Relaxed structures: Zn2SeTe

In Zn2SeTe, every Zn atom was replaced by Mn, Cd or Hg. Each began in the structure of Zn2SeTe, and the atoms and the lattice relaxed within its symmetry.

Mn2SeTe (R3m), spin-polarized, not the ground state, relaxed in PBE (VASP):
{"group": "R3m", "cell": {"a": 4.331, "c": 21.409}, "sites": [["Mn", "3a", 0, 0, 0.5063], ["Mn", "3a", 0, 0, 0.993], ["Se", "3a", 0, 0, 0.8738], ["Te", "3a", 0, 0, 0.3769]]}

Mn2SeTe (R3m), held on the lattice of Zn2SeTe, spin-polarized, relaxed in PBE (VASP):
{"group": "R3m", "cell": {"a": 4.222, "c": 20.655}, "sites": [["Mn", "3a", 0, 0, 0.0074], ["Mn", "3a", 0, 0, 0.4923], ["Se", "3a", 0, 0, 0.1274], ["Te", "3a", 0, 0, 0.6229]]}
